SrZnOsO4 (I4mm)

This crystal was derived from SrCaRuO4 (I4mm; itself made from Sr2RuO4 by substitution) by replacing Ca by Zn, then replacing Ru by Os.

Structure relaxed by PBEsol in a DFT program. Relaxed separately: the machine-learned potential MACE-MPA-0.

Computing times, on virtual CPUs of a shared Intel Xeon (Granite Rapids) server
Method | k-points | One run
PBEsol | 10×10×10 | 45 s on 1 CPU
r2SCAN | 10×10×10 | 60 s on 1 CPU
MACE-MPA-0 | n/a | under 1 s on 1 CPU
One run is the wall time to compute the 7-atom cell from scratch, at fixed geometry with those k-points, plus any analysis of its bands, orbitals and charges, which differs between methods.

A machine-learned potential finds that this structure, once disturbed, distorts and gains at least 142 meV per atom. The density of states is a broadened average over interpolated bands, and can be 20% or more from the value at the Fermi level itself.

The crystal is tetragonal (I4mm). Its primitive cell in fractional coordinates:
a, b, c = 3.779, 3.779, 6.821 Å; α, β, γ = 106.08°, 73.92°, 90°
O 0.8288 0.1712 0.3424
O 0.1574 0.8426 0.6852
O 0.4963 0.0037 0.0073
O 0.9963 0.5037 0.0073
Zn 0.675 0.325 0.6501
Sr 0.3458 0.6542 0.3084
Os 0.0003 0.9997 0.9993

Property | PBEsol | MACE-MPA-0
Formation energy (eV/atom) | −1.408 | −1.501
Volume per atom (Å³) | 12.80 | 13.34
Density of states at E_F (states/eV per atom) | 0.43 | n/a

It has no band gap in PBEsol, and the states at the Fermi level are mainly Os d and O p.

At 0 K, PBEsol finds a vibration that is very soft or unstable.